Relaxed structures: TaRh2Al

In TaRh2Al, a fraction x of the Rh atoms was replaced by Pd. Every composition used one cell of 8 atoms with 4 of these sites, and the atoms and the lattice relaxed.

TaRh2Al (P4/mmm), relaxed in optB88-vdW (VASP):
{"group": "P4/mmm", "cell": {"a": 2.904, "c": 6.965}, "sites": [["Al", "1d", 0.5, 0.5, 0.5], ["Rh", "2g", 0, 0, 0.2736], ["Ta", "1c", 0.5, 0.5, 0]]}

TaRh2Al (P4/mmm), relaxed in rSCAN (VASP):
{"group": "P4/mmm", "cell": {"a": 2.888, "c": 6.919}, "sites": [["Al", "1d", 0.5, 0.5, 0.5], ["Rh", "2g", 0, 0, 0.2743], ["Ta", "1c", 0.5, 0.5, 0]]}

TaRh2Al (P4/mmm), relaxed in SCAN+rVV10 (VASP):
{"group": "P4/mmm", "cell": {"a": 2.863, "c": 6.872}, "sites": [["Al", "1d", 0.5, 0.5, 0.5], ["Rh", "2g", 0, 0, 0.2751], ["Ta", "1c", 0.5, 0.5, 0]]}

TaRh2Al (P4/mmm), relaxed in HSEsol (our DFT code):
{"group": "P4/mmm", "cell": {"a": 2.858, "c": 6.861}, "sites": [["Al", "1d", 0.5, 0.5, 0.5], ["Rh", "2g", 0, 0, 0.2747], ["Ta", "1c", 0.5, 0.5, 0]]}

Ta2PdRh3Al2 (I4mm), relaxed in PBEsol (our DFT code):
{"group": "I4mm", "cell": {"a": 4.04, "c": 14.086}, "sites": [["Al", "4b", 0, 0.5, 0.2525], ["Pd", "2a", 0, 0, 0.1383], ["Rh", "2a", 0, 0, 0.3631], ["Rh", "2a", 0, 0, 0.636], ["Rh", "2a", 0, 0, 0.8627], ["Ta", "4b", 0, 0.5, 0.4975]]}

Ta2PdRh3Al2 (I4mm), relaxed in SCAN+rVV10 (VASP):
{"group": "I4mm", "cell": {"a": 4.027, "c": 14.009}, "sites": [["Al", "4b", 0, 0.5, 0.2523], ["Pd", "2a", 0, 0, 0.1395], ["Rh", "2a", 0, 0, 0.362], ["Rh", "2a", 0, 0, 0.6371], ["Rh", "2a", 0, 0, 0.8619], ["Ta", "4b", 0, 0.5, 0.4974]]}

TaPdRhAl (I4/mmm), relaxed in PBEsol (our DFT code):
{"group": "I4/mmm", "cell": {"a": 4.03, "c": 14.27}, "sites": [["Al", "4d", 0, 0.5, 0.25], ["Pd", "4e", 0, 0, 0.3605], ["Rh", "4e", 0, 0, 0.1362], ["Ta", "4c", 0, 0.5, 0]]}

TaPdRhAl (I4/mmm), relaxed in optB88-vdW (VASP):
{"group": "I4/mmm", "cell": {"a": 4.073, "c": 14.419}, "sites": [["Al", "4d", 0, 0.5, 0.25], ["Pd", "4e", 0, 0, 0.3599], ["Rh", "4e", 0, 0, 0.1364], ["Ta", "4c", 0, 0.5, 0]]}

TaPdRhAl (I4/mmm), relaxed in rSCAN (VASP):
{"group": "I4/mmm", "cell": {"a": 4.048, "c": 14.338}, "sites": [["Al", "4d", 0, 0.5, 0.25], ["Pd", "4e", 0, 0, 0.3593], ["Rh", "4e", 0, 0, 0.1369], ["Ta", "4c", 0, 0.5, 0]]}

TaPdRhAl (I4/mmm), relaxed in SCAN+rVV10 (VASP):
{"group": "I4/mmm", "cell": {"a": 4.015, "c": 14.211}, "sites": [["Al", "4d", 0, 0.5, 0.25], ["Pd", "4e", 0, 0, 0.3588], ["Rh", "4e", 0, 0, 0.1374], ["Ta", "4c", 0, 0.5, 0]]}

TaPdRhAl (I4/mmm), relaxed in HSE06 (our DFT code):
{"group": "I4/mmm", "cell": {"a": 4.04, "c": 14.281}, "sites": [["Al", "4d", 0, 0.5, 0.25], ["Pd", "4e", 0, 0, 0.359], ["Rh", "4e", 0, 0, 0.1372], ["Ta", "4c", 0, 0.5, 0]]}

TaPdRhAl (I4/mmm), relaxed in HSEsol (our DFT code):
{"group": "I4/mmm", "cell": {"a": 4.011, "c": 14.191}, "sites": [["Al", "4d", 0, 0.5, 0.25], ["Pd", "4e", 0, 0, 0.3593], ["Rh", "4e", 0, 0, 0.1371], ["Ta", "4c", 0, 0.5, 0]]}

Ta2Pd3RhAl2 (I4mm), relaxed in PBEsol (our DFT code):
{"group": "I4mm", "cell": {"a": 4.055, "c": 14.284}, "sites": [["Al", "4b", 0, 0.5, 0.2518], ["Pd", "2a", 0, 0, 0.1395], ["Pd", "2a", 0, 0, 0.6373], ["Pd", "2a", 0, 0, 0.8608], ["Rh", "2a", 0, 0, 0.3633], ["Ta", "4b", 0, 0.5, 0.4977]]}

Ta2Pd3RhAl2 (I4mm), relaxed in SCAN+rVV10 (VASP):
{"group": "I4mm", "cell": {"a": 4.044, "c": 14.199}, "sites": [["Al", "4b", 0, 0.5, 0.2516], ["Pd", "2a", 0, 0, 0.1412], ["Pd", "2a", 0, 0, 0.6385], ["Pd", "2a", 0, 0, 0.8589], ["Rh", "2a", 0, 0, 0.3625], ["Ta", "4b", 0, 0.5, 0.4978]]}

TaPd2Al (P4/mmm), relaxed in PBEsol (our DFT code):
{"group": "P4/mmm", "cell": {"a": 2.87, "c": 7.215}, "sites": [["Al", "1d", 0.5, 0.5, 0.5], ["Pd", "2g", 0, 0, 0.2761], ["Ta", "1c", 0.5, 0.5, 0]]}

TaPd2Al (P4/mmm), relaxed in optB88-vdW (VASP):
{"group": "P4/mmm", "cell": {"a": 2.903, "c": 7.288}, "sites": [["Al", "1d", 0.5, 0.5, 0.5], ["Pd", "2g", 0, 0, 0.2771], ["Ta", "1c", 0.5, 0.5, 0]]}

TaPd2Al (P4/mmm), relaxed in SCAN+rVV10 (VASP):
{"group": "P4/mmm", "cell": {"a": 2.862, "c": 7.176}, "sites": [["Al", "1d", 0.5, 0.5, 0.5], ["Pd", "2g", 0, 0, 0.279], ["Ta", "1c", 0.5, 0.5, 0]]}

TaPd2Al (P4/mmm), relaxed in HSE06 (our DFT code):
{"group": "P4/mmm", "cell": {"a": 2.893, "c": 7.186}, "sites": [["Al", "1d", 0.5, 0.5, 0.5], ["Pd", "2g", 0, 0, 0.2798], ["Ta", "1c", 0.5, 0.5, 0]]}
